Crystal record: NaTlCrO3 (Pna21)

The starting structure is that of KNaGeO3 (Pna21), with Ge replaced by Cr, and K replaced by Tl.

Method
VASP relaxed the atoms and the lattice in PBE+U, with PBE PAW potentials (O, Na_pv, Cr_pv, Tl_d), a 520 eV cutoff, Gaussian smearing of 0.05 eV, U = 3.7 eV on Cr d and 3×2×5 k-points along the computed cell's own vectors. r2SCAN was run once at that geometry, with no U, from the same starting spins. Its potential for Cr has the 3p shell in the core. The spins are collinear and spin–orbit coupling is left out, so no moment has an orbital part. An atom's moment is the part within a sphere round it, so the atoms' moments needn't add up to the cell's. In a test, such moments on V to Ni lay typically 0.2 to 0.4 μB from measured ordered moments. In a test, a search of spin orders like the one below ended with antiparallel spins for three in four known antiferromagnets, and with parallel ones for seven in eight ferromagnets.

Computing times, on virtual CPUs of a shared server
Method | k-points | Work | Runs | Total CPU time
PBE+U (VASP) | 3×2×5 | 1 cell of 24 atoms, relaxed | 8 | 2.5 h
r2SCAN (VASP) | 3×2×5 | 1 cell of 24 atoms, fixed geometry | 1 | 45 min
A total includes any relaxation, mostly from another method's geometry, and further runs for band edges, spin states, other properties or references, whose cells and meshes can differ.

The PBE+U formation energy is against the pure elements, each relaxed by the same method but with no U on Cr. It includes the fitted corrections of Wang et al. (2021) that the Materials Project uses: −0.687 eV for each O and −1.999 eV for each Cr. In a test on known compounds, such values lay typically 0.05 eV per atom from measured enthalpies, and over 0.18 in one case of ten. It doesn't show whether the crystal is stable against other compounds.

Structure
The crystal is orthorhombic (Pna21). Its 24-atom cell in fractional coordinates:
a, b, c = 7.395, 10.952, 4.733 Å; α, β, γ = 90°, 90°, 90°
O 0.915 0.0278 0.1186
O 0.1729 0.5268 0.5568
O 0.8663 0.2122 0.5648
O 0.585 0.5278 0.6186
O 0.415 0.4722 0.1186
O 0.6337 0.7122 0.0648
O 0.085 0.9722 0.6186
O 0.3271 0.0268 0.0568
O 0.6729 0.9732 0.5568
O 0.3663 0.2878 0.5648
O 0.8271 0.4732 0.0568
O 0.1337 0.7878 0.0648
Na 0.8838 0.4266 0.5428
Na 0.6162 0.9266 0.0428
Na 0.3838 0.0734 0.5428
Na 0.1162 0.5734 0.0428
Cr 0.3779 0.4455 0.5087
Cr 0.6221 0.5545 0.0087
Cr 0.1221 0.9455 0.0087
Cr 0.8779 0.0545 0.5087
Tl 0.8423 0.7464 0.5229
Tl 0.3423 0.7536 0.5229
Tl 0.6577 0.2464 0.0229
Tl 0.1577 0.2536 0.0229

Spin moments in μB, in the same order of atoms:
PBE+U: −0.06 −0.04 −0.05 −0.06 −0.06 −0.05 −0.06 −0.04 −0.04 −0.05 −0.04 −0.05 0.00 0.00 0.00 0.00 2.08 2.08 2.08 2.08 0.00 0.00 0.00 0.00
r2SCAN: −0.03 0.00 −0.02 −0.03 −0.03 −0.02 −0.03 0.00 0.00 −0.02 0.00 −0.02 0.00 0.00 0.00 0.00 1.95 1.95 1.95 1.95 0.00 0.00 0.00 0.00

Results
Property | Method and value
Net spin moment of the 24-atom cell | PBE+U gives 8.00 μB, r2SCAN gives 8.00 μB
Formation energy | PBE+U gives −1.714 eV/atom
Volume | PBE+U gives 15.97 Å³ per atom

In PBE+U the state given has parallel spins, and a gap at the computed k-points. Its spins started with sizes of 4 μB on Cr. The crystal was first relaxed from a start with parallel spins, and two other patterns of signs were then tried at that geometry. The first state is the one given. The nearest other had antiparallel spins that cancel, and lay within 1 meV per atom of Cr of it, above or below. So small a difference leaves the true order open. The relaxation kept the symmetry of the atoms and their starting spins. Any distortions of under 0.02 Å were then averaged out.